Relaxed structures: ScFe3

One point defect at a time was put into ScFe3: Fe-on-Sc antisite (20-fold site); Sc vacancy (16-fold site); Fe vacancy (site 3 of 3). The perfect cell has 36 atoms. Its lattice was held, and the atoms relaxed.

ScFe3 (R-3m), spin-polarized, relaxed in PBEsol:
{"group": "R-3m", "cell": {"a": 4.783, "c": 23.438}, "sites": [["Fe", "3b", 0, 0, 0.5], ["Fe", "6c", 0, 0, 0.3332], ["Fe", "18h", 0.003, 0.5015, 0.9169], ["Sc", "3a", 0, 0, 0], ["Sc", "6c", 0, 0, 0.1424]]}

A neutral Fe-on-Sc antisite (20-fold site) in ScFe3 (R-3m), 36-atom cell, spin-polarized, relaxed in PBEsol:
{"group": "C2/m", "cell": {"a": 8.284, "b": 14.349, "c": 8.286, "beta": 109.47}, "sites": [["Fe", "2a", 0, 0, 0], ["Fe", "2d", 0, 0.5, 0.5], ["Fe", "4h", 0, 0.1671, 0.5], ["Fe", "4i", 0.0838, 0.5, 0.247], ["Fe", "4i", 0.1777, 0.5, 0.0011], ["Fe", "8j", 0.0849, 0.1666, 0.2502], ["Fe", "8j", 0.1616, 0.1613, 0.0007], ["Fe", "8j", 0.167, 0.0826, 0.7491], ["Fe", "8j", 0.1674, 0.416, 0.7498], ["Fe", "8j", 0.1687, 0.2508, 0.7537], ["Sc", "4g", 0, 0.3334, 0], ["Sc", "4i", 0.1407, 0, 0.4227], ["Sc", "8j", 0.1423, 0.3334, 0.4265]]}

A neutral Fe-on-Sc antisite (20-fold site) in ScFe3 (R-3m), 36-atom cell, spin-polarized, relaxed in r2SCAN (doubtful):
{"group": "C2/m", "cell": {"a": 8.618, "b": 14.927, "c": 8.466, "beta": 109.83}, "sites": [["Fe", "2a", 0, 0, 0], ["Fe", "2d", 0, 0.5, 0.5], ["Fe", "4h", 0, 0.1676, 0.5], ["Fe", "4i", 0.0805, 0.5, 0.241], ["Fe", "4i", 0.1857, 0.5, 0.0012], ["Fe", "8j", 0.084, 0.167, 0.2505], ["Fe", "8j", 0.1575, 0.1572, 0.0007], ["Fe", "8j", 0.1662, 0.4163, 0.7495], ["Fe", "8j", 0.167, 0.0833, 0.749], ["Fe", "8j", 0.1699, 0.2501, 0.7595], ["Sc", "4g", 0, 0.3333, 0], ["Sc", "4i", 0.1415, 0, 0.425], ["Sc", "8j", 0.1431, 0.3334, 0.429]]}

A neutral Sc vacancy (16-fold site) in ScFe3 (R-3m), 36-atom cell, spin-polarized, relaxed in PBEsol:
35
Lattice="0 -8.2844 0 -7.1745 -4.1422 0 2.3915 -1.3807 -7.8126" pbc="T T T"
Fe -2.396 -12.417 -7.81
Fe 0.014 -8.292 -7.81
Fe -2.397 -6.901 -7.801
Sc -4.779 -5.525 -7.806
Fe 2.381 -4.143 -7.81
Fe -3.606 -11.756 -5.852
Fe 0.03 -9.671 -5.852
Fe -4.785 -9.634 -5.863
Fe -3.602 -7.569 -5.851
Fe -1.165 -7.612 -5.861
Fe 1.216 -7.617 -5.852
Fe -2.42 -5.523 -5.851
Fe -1.223 -3.466 -5.863
Fe 1.203 -3.426 -5.852
Sc -2.391 -9.664 -4.473
Sc -0.001 -5.523 -4.473
Fe -4.784 -11.001 -3.901
Fe -2.353 -6.926 -3.905
Fe -0.039 -2.783 -3.901
Sc 0.128 -8.359 -3.386
Sc -4.784 -8.136 -3.392
Sc -2.521 -4.216 -3.392
Fe -5.979 -10.321 -1.961
Fe -3.587 -10.324 -1.958
Fe -2.366 -8.302 -1.961
Fe -1.168 -6.227 -1.961
Fe -0.027 -4.158 -1.958
Fe -1.226 -2.088 -1.961
Fe -5.974 -6.214 -1.906
Fe -3.586 -6.214 -1.908
Fe -4.78 -4.146 -1.906
Fe -2.385 -9.662 -0.007
Sc -4.783 -8.28 -0.005
Fe 0 -5.53 -0.007
Sc -2.395 -4.145 -0.005

A neutral Sc vacancy (16-fold site) in ScFe3 (R-3m), 36-atom cell, spin-polarized, relaxed in r2SCAN (doubtful):
35
Lattice="0 -8.6182 0 -7.4636 -4.3091 0 2.4879 -1.4364 -7.9641" pbc="T T T"
Fe -2.51 -12.929 -7.947
Fe 0.023 -8.632 -7.947
Fe -2.472 -7.191 -7.949
Fe 2.479 -4.289 -7.947
Fe -3.739 -12.181 -5.992
Fe -0.018 -10.076 -5.993
Fe -4.977 -10.02 -5.973
Fe -3.707 -7.908 -5.992
Fe -1.209 -7.92 -5.969
Fe 1.254 -7.873 -5.993
Fe -2.469 -5.763 -5.992
Fe -1.274 -3.607 -5.973
Fe 1.216 -3.599 -5.992
Sc -2.49 -10.055 -4.544
Sc 0 -5.743 -4.544
Fe -4.974 -11.417 -3.966
Fe -2.425 -7.218 -3.971
Fe -0.063 -2.911 -3.966
Sc 0.092 -8.671 -3.458
Sc -4.975 -8.512 -3.451
Sc -2.579 -4.362 -3.451
Fe -6.223 -10.754 -1.986
Fe -3.732 -10.758 -1.985
Fe -2.476 -8.63 -1.986
Fe -1.228 -6.468 -1.986
Fe -0.013 -4.316 -1.985
Fe -1.262 -2.161 -1.986
Fe -6.23 -6.474 -1.929
Fe -3.715 -6.473 -1.928
Fe -4.972 -4.294 -1.929
Sc -0.003 -8.616 -0.097
Sc -4.977 -8.622 0
Fe 0 -5.732 0
Sc -2.485 -4.306 0
Fe -2.5 -1.443 0

A neutral Fe vacancy (site 3 of 3) in ScFe3 (R-3m), 36-atom cell, spin-polarized, relaxed in PBEsol:
35
Lattice="0 -8.2844 0 -7.1745 -4.1422 0 2.3915 -1.3807 -7.8126" pbc="T T T"
Fe -2.397 -12.427 -7.809
Sc -2.41 -9.684 -7.758
Sc 0.007 -5.497 -7.758
Fe 2.389 -4.137 -7.809
Fe -3.581 -11.747 -5.861
Fe -4.781 -9.65 -5.852
Fe -0.01 -9.644 -5.897
Fe -3.59 -7.594 -5.88
Fe -1.183 -7.602 -5.866
Fe 1.172 -7.596 -5.897
Fe -2.393 -5.52 -5.88
Fe -1.208 -3.461 -5.852
Fe 1.208 -3.452 -5.861
Sc -2.395 -9.68 -4.463
Sc -4.803 -5.511 -4.533
Sc 0.012 -5.512 -4.463
Fe -4.783 -11.045 -3.904
Fe -2.335 -6.937 -3.909
Fe -0.001 -2.762 -3.904
Sc 0.017 -8.294 -3.346
Sc -4.757 -8.247 -3.298
Sc -2.411 -4.184 -3.298
Fe -5.988 -10.348 -1.952
Fe -2.364 -8.273 -1.959
Fe -1.192 -6.243 -1.959
Fe -1.207 -2.067 -1.952
Fe -3.577 -10.349 -1.941
Fe -5.964 -6.181 -1.925
Fe -4.803 -4.171 -1.925
Fe -0.001 -4.155 -1.941
Fe -2.414 -6.891 -0.062
Fe -2.401 -9.663 -0.008
Sc -0.006 -8.281 -0.012
Fe -4.777 -5.527 -0.034
Fe -0.007 -5.516 -0.008

A neutral Fe vacancy (site 3 of 3) in ScFe3 (R-3m), 36-atom cell, spin-polarized, relaxed in r2SCAN (doubtful):
35
Lattice="0 -8.6182 0 -7.4636 -4.3091 0 2.4879 -1.4364 -7.9641" pbc="T T T"
Fe -4.944 -8.606 -7.959
Fe -2.483 -4.343 -7.959
Sc -2.52 -10.115 -7.873
Sc 0.036 -5.687 -7.873
Fe -3.729 -12.208 -5.996
Fe -4.974 -10.048 -5.978
Fe -0.014 -10.039 -6.016
Fe -3.735 -7.894 -5.974
Fe -1.244 -7.9 -5.995
Fe 1.224 -7.896 -6.016
Fe -2.495 -5.745 -5.974
Fe -1.249 -3.595 -5.978
Fe 1.244 -3.594 -5.996
Sc -5.005 -5.729 -4.629
Sc -2.494 -10.056 -4.527
Sc -0.002 -5.739 -4.527
Fe -4.974 -11.509 -3.992
Fe -2.467 -7.194 -3.992
Fe 0.017 -2.865 -3.992
Sc -4.964 -8.603 -3.39
Sc 0.003 -8.62 -3.417
Sc -2.496 -4.327 -3.39
Fe -6.216 -10.768 -1.985
Fe -3.725 -10.781 -1.971
Fe -2.46 -8.642 -1.969
Fe -6.215 -6.46 -1.983
Fe -1.21 -6.476 -1.969
Fe -4.976 -4.315 -1.983
Fe 0.011 -4.311 -1.971
Fe -1.246 -2.16 -1.985
Fe -2.498 -10.04 -0.012
Sc -0.008 -8.614 -0.028
Fe -2.568 -7.136 -0.048
Fe -4.939 -5.767 -0.031
Fe -0.018 -5.744 -0.012
